Cubic ZnTaO3 from first principles

ZnTaO3 was modelled from HgTaO3 (R-3c; itself made from AgTaO3 by substitution) by replacing Hg by Zn.

PBE: plane-wave DFT (VASP), gave the structure
SevenNet-0: machine-learned potential, relaxed for itself
SCAN: meta-GGA DFT (VASP), relaxed for itself
PBEsol: plane-wave DFT (GPAW), relaxed for itself

Computing times, on virtual CPUs of a shared server
Method | k-points | One run
PBE (VASP) | 9×9×9 | not given
PBEsol (GPAW) | 9×9×9 | 58 s on 2 CPUs
SCAN (VASP) | 9×9×9 | not given
SevenNet-0 | n/a | under 1 s on 1 CPU
One run is the wall time to compute the 5-atom cell from scratch, at fixed geometry with those k-points, plus any analysis of its bands, orbitals and charges, which differs between methods.

A machine-learned potential finds that this structure, once disturbed, distorts and gains at least 121 meV per atom. The density of states is a broadened average over interpolated bands, and can be 20% or more from the value at the Fermi level itself.

data_ZnTaO3
_symmetry_space_group_name_H-M 'Pm-3m'
_symmetry_Int_Tables_number 221
_cell_length_a 3.992
_cell_length_b 3.992
_cell_length_c 3.992
_cell_angle_alpha 90
_cell_angle_beta 90
_cell_angle_gamma 90
loop_
_atom_site_label
_atom_site_fract_x
_atom_site_fract_y
_atom_site_fract_z
O1 0 0 0.5
Ta1 0 0 0
Zn1 0.5 0.5 0.5

Formation energy (eV/atom): PBE gives −1.920, SevenNet-0 gives −1.933, SCAN gives −2.068, PBEsol gives −1.909
Volume per atom (Å³): PBE gives 12.73, SevenNet-0 gives 12.78, SCAN gives 12.33, PBEsol gives 12.38
Bulk modulus (GPa): PBE gives 200, SevenNet-0 gives 193
Density of states at E_F (states/eV per atom): PBE gives 0.35, SCAN gives 0.35, PBEsol gives 0.35
Shear modulus (GPa): PBE gives 65, SevenNet-0 gives 57
Debye temperature from elasticity (K): PBE gives 417, SevenNet-0 gives 391
Highest phonon at Γ (cm⁻¹): PBE gives 520, SevenNet-0 gives 508

It has no band gap in PBE, and the states at the Fermi level are mainly Zn s, O p and Ta d.

At 0 K, PBE finds it unstable, with imaginary vibration at the zone centre (down to 122i cm⁻¹).